Relaxed structures: ScVO4

In ScVO4, one Sc atom in 6 was replaced by Li, Re or Ir. All runs used one cell of 36 atoms, in which the atoms and the lattice relaxed.

Li substituting for Sc in ScVO4 (I41/amd), 1 in 6, spin-polarized, relaxed in r2SCAN:
{"group": "I-4m2", "cell": {"a": 6.791, "c": 18.409}, "sites": [["Li", "2a", 0, 0, 0], ["O", "8i", 0, 0.1919, 0.4406], ["O", "8i", 0, 0.1939, 0.7722], ["O", "8i", 0, 0.2033, 0.1155], ["O", "8i", 0, 0.3054, 0.6407], ["O", "8i", 0, 0.3055, 0.3084], ["O", "8i", 0, 0.3097, 0.9786], ["Sc", "2d", 0, 0.5, 0.75], ["Sc", "4e", 0, 0, 0.3344], ["Sc", "4f", 0, 0.5, 0.0809], ["V", "2b", 0, 0, 0.5], ["V", "2c", 0, 0.5, 0.25], ["V", "4e", 0, 0, 0.1687], ["V", "4f", 0, 0.5, 0.5802]]}

Li substituting for Sc in ScVO4 (I41/amd), 1 in 6, spin-polarized, relaxed in PBEsol:
{"group": "I-4m2", "cell": {"a": 6.778, "c": 18.288}, "sites": [["Li", "2a", 0, 0, 0], ["O", "8i", 0, 0.1927, 0.4403], ["O", "8i", 0, 0.1947, 0.7721], ["O", "8i", 0, 0.2049, 0.1156], ["O", "8i", 0, 0.3043, 0.3084], ["O", "8i", 0, 0.3046, 0.6411], ["O", "8i", 0, 0.309, 0.9787], ["Sc", "2d", 0, 0.5, 0.75], ["Sc", "4e", 0, 0, 0.334], ["Sc", "4f", 0, 0.5, 0.0812], ["V", "2b", 0, 0, 0.5], ["V", "2c", 0, 0.5, 0.25], ["V", "4e", 0, 0, 0.1682], ["V", "4f", 0, 0.5, 0.5803]]}

Li substituting for Sc in ScVO4 (I41/amd), 1 in 6, spin-polarized, relaxed in r2SCAN+rVV10:
{"group": "I-4m2", "cell": {"a": 6.768, "c": 18.365}, "sites": [["Li", "2c", 0, 0.5, 0.25], ["O", "8i", 0, 0.1914, 0.2286], ["O", "8i", 0, 0.1948, 0.5585], ["O", "8i", 0, 0.1948, 0.8909], ["O", "8i", 0, 0.2964, 0.3651], ["O", "8i", 0, 0.3058, 0.0223], ["O", "8i", 0, 0.3077, 0.6905], ["Sc", "2a", 0, 0, 0], ["Sc", "4e", 0, 0, 0.331], ["Sc", "4f", 0, 0.5, 0.5844], ["V", "2b", 0, 0, 0.5], ["V", "2d", 0, 0.5, 0.75], ["V", "4e", 0, 0, 0.1698], ["V", "4f", 0, 0.5, 0.0815]]}

Re substituting for Sc in ScVO4 (I41/amd), 1 in 6, spin-polarized, relaxed in r2SCAN:
36
Lattice="-6.7404 0.0171 -0.079 0.0174 -6.7186 0.0923 -3.2521 -3.4781 9.2849" pbc="T T T"
V -3.58 -3.367 0.153
O -2.12 -6.678 0.425
O -4.728 -6.692 0.599
O -2.177 -3.467 1.244
O -4.952 -3.457 1.262
Re -6.941 -3.545 1.512
V -3.357 -6.749 1.61
O -6.858 -1.531 1.789
O -6.847 -5.526 1.871
O -3.245 -1.38 2.55
O -3.225 -5.485 2.755
V -6.696 -6.899 2.987
Sc -3.119 -3.414 3.224
O -7.689 -3.462 3.414
O -5.284 -6.852 3.893
O -5.038 -3.489 3.981
O -7.891 -6.813 4.194
Sc -3.255 -6.777 4.626
V -6.512 -3.458 4.733
O -3.036 -2.115 5.02
O -3.043 -4.725 5.21
O -6.665 -8.815 5.804
O -6.67 -4.727 5.883
V -3.205 -3.35 6.197
Sc -6.74 -6.79 6.371
O -4.639 -6.812 6.493
O -8.785 -6.799 6.614
O -4.586 -3.2 7.18
O -8.727 -3.221 7.319
V -3.407 -6.685 7.681
Sc -6.654 -3.456 7.768
O -6.743 -8.093 8.265
O -6.775 -5.526 8.318
O -3.431 -5.231 8.47
O -3.375 -7.861 8.998
Sc -3.281 -10.023 9.272

Re substituting for Sc in ScVO4 (I41/amd), 1 in 6, spin-polarized, relaxed in PBEsol (doubtful):
36
Lattice="-6.7021 0.0193 -0.0851 0.0193 -6.6936 0.1192 -3.2239 -3.5017 9.2586" pbc="T T T"
V -3.58 -3.352 0.178
O -2.111 -6.627 0.435
O -4.721 -6.654 0.63
O -4.99 -3.485 1.244
O -2.162 -3.507 1.245
Re -6.922 -3.579 1.525
V -3.34 -6.742 1.629
O -6.839 -1.647 1.795
O -6.824 -5.528 1.889
O -3.193 -1.427 2.501
O -3.172 -5.486 2.784
V -6.641 -6.932 2.985
Sc -3.049 -3.426 3.253
O -7.622 -3.527 3.423
O -5.198 -6.884 3.844
O -4.967 -3.521 3.978
O -7.811 -6.824 4.242
Sc -3.208 -6.758 4.635
V -6.442 -3.496 4.736
O -2.99 -2.11 4.993
O -2.989 -4.715 5.214
O -6.605 -8.813 5.813
O -6.606 -4.739 5.919
V -3.169 -3.331 6.186
Sc -6.72 -6.804 6.341
O -4.627 -6.776 6.454
O -8.741 -6.771 6.615
O -4.557 -3.151 7.155
O -8.655 -3.183 7.301
V -3.417 -6.63 7.664
Sc -6.602 -3.461 7.749
O -6.722 -8.077 8.241
O -6.737 -5.52 8.356
O -3.431 -5.155 8.413
O -3.405 -7.814 8.975
Sc -3.259 -9.941 9.251

Re substituting for Sc in ScVO4 (I41/amd), 1 in 6, spin-polarized, relaxed in r2SCAN+rVV10:
36
Lattice="-6.7191 0.0189 -0.0741 0.0192 -6.6983 0.0869 -3.2474 -3.4596 9.2632" pbc="T T T"
V -3.569 -3.351 0.15
O -2.109 -6.65 0.418
O -4.716 -6.669 0.599
O -2.166 -3.453 1.231
O -4.93 -3.44 1.273
Re -6.917 -3.527 1.509
V -3.343 -6.724 1.603
O -6.839 -1.515 1.774
O -6.824 -5.5 1.877
O -3.227 -1.375 2.546
O -3.208 -5.462 2.749
V -6.672 -6.875 2.981
Sc -3.112 -3.398 3.213
O -7.672 -3.438 3.405
O -5.259 -6.836 3.884
O -5.021 -3.472 3.978
O -7.86 -6.789 4.197
Sc -3.241 -6.755 4.615
V -6.498 -3.444 4.722
O -3.02 -2.104 5.007
O -3.031 -4.712 5.198
O -6.653 -8.786 5.794
O -6.658 -4.713 5.868
V -3.201 -3.337 6.182
Sc -6.727 -6.767 6.344
O -4.634 -6.795 6.471
O -8.763 -6.775 6.599
O -4.582 -3.178 7.162
O -8.704 -3.203 7.31
V -3.406 -6.665 7.66
Sc -6.638 -3.432 7.747
O -6.731 -8.058 8.243
O -6.763 -5.492 8.3
O -3.434 -5.21 8.445
O -3.362 -7.837 8.977
Sc -3.273 -9.99 9.25

Ir substituting for Sc in ScVO4 (I41/amd), 1 in 6, relaxed in r2SCAN:
36
Lattice="-6.7342 -0.0185 0.068 -0.0185 -6.7342 0.068 -3.4707 -3.4707 9.3066" pbc="T T T"
V -3.178 -3.394 0.24
O -4.626 -6.655 0.452
O -2.027 -6.662 0.638
O -4.557 -3.554 1.311
O -1.888 -3.521 1.403
V -3.394 -6.772 1.641
Ir -6.545 -3.621 1.641
O -6.627 -1.543 1.811
O -6.611 -5.609 1.97
O -3.485 -1.405 2.575
O -3.511 -5.54 2.829
V -6.772 -6.988 3.041
Sc -3.597 -3.449 3.261
O -5.798 -3.427 3.535
O -8.152 -6.947 4.022
O -1.704 -3.547 4.059
O -5.579 -6.916 4.266
Sc -3.476 -6.8 4.65
V -6.956 -3.529 4.842
O -3.686 -2.127 5.045
O -3.715 -4.733 5.242
O -6.803 -2.176 5.847
O -6.786 -4.793 6.001
V -3.529 -3.355 6.226
Sc -6.755 -6.882 6.294
O -8.843 -6.85 6.586
O -4.726 -6.815 6.673
O -8.885 -3.187 7.278
O -4.757 -3.197 7.407
V -3.373 -6.662 7.678
Sc -6.818 -3.426 7.87
O -6.72 -8.058 8.322
O -3.337 -5.18 8.393
O -6.689 -5.484 8.566
O -3.475 -7.82 8.984
Sc -3.453 -10.02 9.259

Ir substituting for Sc in ScVO4 (I41/amd), 1 in 6, relaxed in PBEsol:
36
Lattice="-6.7121 -0.0228 0.0654 -0.0228 -6.7121 0.0654 -3.4584 -3.4584 9.2565" pbc="T T T"
V -3.153 -3.381 0.25
O -4.611 -6.624 0.438
O -2.006 -6.63 0.639
O -4.543 -3.558 1.308
O -1.852 -3.52 1.409
V -3.381 -6.757 1.629
Ir -6.52 -3.617 1.629
O -6.595 -1.574 1.783
O -6.58 -5.595 1.95
O -3.485 -1.42 2.553
O -3.514 -5.527 2.819
V -6.756 -6.985 3.007
Sc -3.602 -3.447 3.253
O -5.792 -3.428 3.51
O -8.153 -6.945 3.958
O -1.722 -3.55 4.052
O -5.58 -6.905 4.257
Sc -3.478 -6.775 4.622
V -6.945 -3.536 4.823
O -3.688 -2.113 5.013
O -3.725 -4.718 5.207
O -6.789 -2.177 5.819
O -6.77 -4.789 5.995
V -3.522 -3.34 6.192
Sc -6.723 -6.873 6.257
O -8.807 -6.827 6.519
O -4.708 -6.784 6.63
O -8.855 -3.159 7.241
O -4.749 -3.174 7.371
V -3.348 -6.628 7.626
Sc -6.799 -3.406 7.827
O -6.691 -8.017 8.257
O -3.311 -5.139 8.331
O -6.652 -5.443 8.556
O -3.456 -7.781 8.939
Sc -3.437 -9.971 9.196

Ir substituting for Sc in ScVO4 (I41/amd), 1 in 6, relaxed in r2SCAN+rVV10:
36
Lattice="-6.7099 -0.0209 0.0663 -0.0209 -6.7099 0.0663 -3.4572 -3.4572 9.2856" pbc="T T T"
V -3.165 -3.381 0.238
O -4.615 -6.626 0.447
O -2.018 -6.633 0.638
O -4.546 -3.543 1.298
O -1.885 -3.508 1.414
V -3.387 -6.745 1.635
Ir -6.526 -3.606 1.635
O -6.603 -1.537 1.789
O -6.589 -5.586 1.972
O -3.478 -1.404 2.566
O -3.506 -5.517 2.823
V -6.751 -6.967 3.032
Sc -3.584 -3.436 3.249
O -5.77 -3.405 3.521
O -8.131 -6.93 4.01
O -1.7 -3.541 4.054
O -5.561 -6.896 4.257
Sc -3.465 -6.776 4.641
V -6.925 -3.521 4.828
O -3.677 -2.119 5.031
O -3.709 -4.722 5.231
O -6.773 -2.171 5.834
O -6.753 -4.782 5.988
V -3.515 -3.344 6.211
Sc -6.73 -6.859 6.278
O -8.808 -6.836 6.567
O -4.708 -6.795 6.655
O -8.846 -3.17 7.258
O -4.74 -3.181 7.392
V -3.358 -6.643 7.661
Sc -6.792 -3.414 7.848
O -6.693 -8.028 8.298
O -3.318 -5.158 8.369
O -6.659 -5.458 8.545
O -3.474 -7.798 8.968
Sc -3.443 -9.984 9.24
